Relaxed structures: Pt8Ni2ZnHg

In Pt8Ni2ZnHg, every Ni atom was replaced by Co, Cu or Pd. Each began in the structure of Pt8Ni2ZnHg, and the atoms and the lattice relaxed within its symmetry.

Pt8Ni2ZnHg (I4/mmm), spin-polarized, relaxed in r2SCAN (our DFT code):
{"group": "I4/mmm", "cell": {"a": 3.937, "c": 22.848}, "sites": [["Hg", "2b", 0, 0, 0.5], ["Ni", "4d", 0, 0.5, 0.25], ["Pt", "4e", 0, 0, 0.1764], ["Pt", "4e", 0, 0, 0.3242], ["Pt", "8g", 0, 0.5, 0.0873], ["Zn", "2a", 0, 0, 0]]}

Pt8Ni2ZnHg (I4/mmm), spin-polarized, relaxed in PBEsol (our DFT code):
{"group": "I4/mmm", "cell": {"a": 3.91, "c": 22.727}, "sites": [["Hg", "2b", 0, 0, 0.5], ["Ni", "4d", 0, 0.5, 0.25], ["Pt", "4e", 0, 0, 0.1763], ["Pt", "4e", 0, 0, 0.3242], ["Pt", "8g", 0, 0.5, 0.0878], ["Zn", "2a", 0, 0, 0]]}

Pt8Ni2ZnHg (I4/mmm), spin-polarized, relaxed in vdW-DF2 (VASP):
{"group": "I4/mmm", "cell": {"a": 4.116, "c": 23.781}, "sites": [["Hg", "2b", 0, 0, 0.5], ["Ni", "4d", 0, 0.5, 0.25], ["Pt", "4e", 0, 0, 0.1774], ["Pt", "4e", 0, 0, 0.3231], ["Pt", "8g", 0, 0.5, 0.0882], ["Zn", "2a", 0, 0, 0]]}

Pt8Ni2ZnHg (I4/mmm), spin-polarized, relaxed in HSE06 (our DFT code):
{"group": "I4/mmm", "cell": {"a": 3.922, "c": 23.175}, "sites": [["Hg", "2b", 0, 0, 0.5], ["Ni", "4d", 0, 0.5, 0.25], ["Pt", "4e", 0, 0, 0.174], ["Pt", "4e", 0, 0, 0.3267], ["Pt", "8g", 0, 0.5, 0.0861], ["Zn", "2a", 0, 0, 0]]}

Pt8Co2ZnHg (I4/mmm), spin-polarized, relaxed in PBEsol (our DFT code):
{"group": "I4/mmm", "cell": {"a": 3.887, "c": 23.055}, "sites": [["Co", "4d", 0, 0.5, 0.25], ["Hg", "2b", 0, 0, 0.5], ["Pt", "4e", 0, 0, 0.1753], ["Pt", "4e", 0, 0, 0.3253], ["Pt", "8g", 0, 0.5, 0.087], ["Zn", "2a", 0, 0, 0]]}

Pt8Co2ZnHg (I4/mmm), spin-polarized, relaxed in vdW-DF2 (VASP):
{"group": "I4/mmm", "cell": {"a": 4.081, "c": 24.198}, "sites": [["Co", "4d", 0, 0.5, 0.25], ["Hg", "2b", 0, 0, 0.5], ["Pt", "4e", 0, 0, 0.1766], ["Pt", "4e", 0, 0, 0.3241], ["Pt", "8g", 0, 0.5, 0.0874], ["Zn", "2a", 0, 0, 0]]}

Pt8Co2ZnHg (I4/mmm), spin-polarized, relaxed in HSE06 (our DFT code):
{"group": "I4/mmm", "cell": {"a": 3.92, "c": 23.493}, "sites": [["Co", "4d", 0, 0.5, 0.25], ["Hg", "2b", 0, 0, 0.5], ["Pt", "4e", 0, 0, 0.1724], ["Pt", "4e", 0, 0, 0.3286], ["Pt", "8g", 0, 0.5, 0.085], ["Zn", "2a", 0, 0, 0]]}

Pt8Cu2ZnHg (I4/mmm), relaxed in PBEsol (our DFT code) (doubtful: two programs disagree under PBEsol):
{"group": "I4/mmm", "cell": {"a": 3.918, "c": 22.839}, "sites": [["Cu", "4d", 0, 0.5, 0.25], ["Hg", "2b", 0, 0, 0.5], ["Pt", "4e", 0, 0, 0.1743], ["Pt", "4e", 0, 0, 0.3263], ["Pt", "8g", 0, 0.5, 0.0869], ["Zn", "2a", 0, 0, 0]]}

Pt8Cu2ZnHg (I4/mmm), relaxed in vdW-DF2 (VASP):
{"group": "I4/mmm", "cell": {"a": 4.118, "c": 24.037}, "sites": [["Cu", "4d", 0, 0.5, 0.25], ["Hg", "2b", 0, 0, 0.5], ["Pt", "4e", 0, 0, 0.1748], ["Pt", "4e", 0, 0, 0.3259], ["Pt", "8g", 0, 0.5, 0.0871], ["Zn", "2a", 0, 0, 0]]}

Pt8Cu2ZnHg (I4/mmm), relaxed in HSE06 (our DFT code):
{"group": "I4/mmm", "cell": {"a": 3.925, "c": 23.153}, "sites": [["Cu", "4d", 0, 0.5, 0.25], ["Hg", "2b", 0, 0, 0.5], ["Pt", "4e", 0, 0, 0.1734], ["Pt", "4e", 0, 0, 0.3273], ["Pt", "8g", 0, 0.5, 0.0863], ["Zn", "2a", 0, 0, 0]]}

Pt8Pd2ZnHg (I4/mmm), relaxed in PBEsol (our DFT code):
{"group": "I4/mmm", "cell": {"a": 3.935, "c": 23.452}, "sites": [["Hg", "2b", 0, 0, 0.5], ["Pd", "4d", 0, 0.5, 0.25], ["Pt", "4e", 0, 0, 0.1687], ["Pt", "4e", 0, 0, 0.3317], ["Pt", "8g", 0, 0.5, 0.0846], ["Zn", "2a", 0, 0, 0]]}

Pt8Pd2ZnHg (I4/mmm), relaxed in vdW-DF2 (VASP):
{"group": "I4/mmm", "cell": {"a": 4.139, "c": 24.655}, "sites": [["Hg", "2b", 0, 0, 0.5], ["Pd", "4d", 0, 0.5, 0.25], ["Pt", "4e", 0, 0, 0.1689], ["Pt", "4e", 0, 0, 0.3315], ["Pt", "8g", 0, 0.5, 0.0848], ["Zn", "2a", 0, 0, 0]]}

Pt8Pd2ZnHg (I4/mmm), relaxed in HSE06 (our DFT code):
{"group": "I4/mmm", "cell": {"a": 3.959, "c": 23.456}, "sites": [["Hg", "2b", 0, 0, 0.5], ["Pd", "4d", 0, 0.5, 0.25], ["Pt", "4e", 0, 0, 0.169], ["Pt", "4e", 0, 0, 0.3315], ["Pt", "8g", 0, 0.5, 0.0846], ["Zn", "2a", 0, 0, 0]]}

Pt8Pd2ZnHg (I4/mmm), held on the lattice of Pt8Ni2ZnHg, relaxed in r2SCAN (our DFT code):
{"group": "I4/mmm", "cell": {"a": 3.937, "c": 22.85}, "sites": [["Hg", "2b", 0, 0, 0.5], ["Pd", "4d", 0, 0.5, 0.25], ["Pt", "4e", 0, 0, 0.1687], ["Pt", "4e", 0, 0, 0.3317], ["Pt", "8g", 0, 0.5, 0.084], ["Zn", "2a", 0, 0, 0]]}

Pt8Pd2ZnHg (I4/mmm), held on the lattice of Pt8Ni2ZnHg, relaxed in PBEsol (our DFT code):
{"group": "I4/mmm", "cell": {"a": 3.91, "c": 22.727}, "sites": [["Hg", "2b", 0, 0, 0.5], ["Pd", "4d", 0, 0.5, 0.25], ["Pt", "4e", 0, 0, 0.1687], ["Pt", "4e", 0, 0, 0.3316], ["Pt", "8g", 0, 0.5, 0.0842], ["Zn", "2a", 0, 0, 0]]}

Pt8Pd2ZnHg (I4/mmm), held on the lattice of Pt8Ni2ZnHg, relaxed in vdW-DF2 (VASP):
{"group": "I4/mmm", "cell": {"a": 4.116, "c": 23.778}, "sites": [["Hg", "2b", 0, 0, 0.5], ["Pd", "4d", 0, 0.5, 0.25], ["Pt", "4e", 0, 0, 0.1689], ["Pt", "4e", 0, 0, 0.3314], ["Pt", "8g", 0, 0.5, 0.0844], ["Zn", "2a", 0, 0, 0]]}

Pt8Pd2ZnHg (I4/mmm), held on the lattice of Pt8Ni2ZnHg, relaxed in HSE06 (our DFT code):
{"group": "I4/mmm", "cell": {"a": 3.922, "c": 23.174}, "sites": [["Hg", "2b", 0, 0, 0.5], ["Pd", "4d", 0, 0.5, 0.25], ["Pt", "4e", 0, 0, 0.169], ["Pt", "4e", 0, 0, 0.3315], ["Pt", "8g", 0, 0.5, 0.0843], ["Zn", "2a", 0, 0, 0]]}
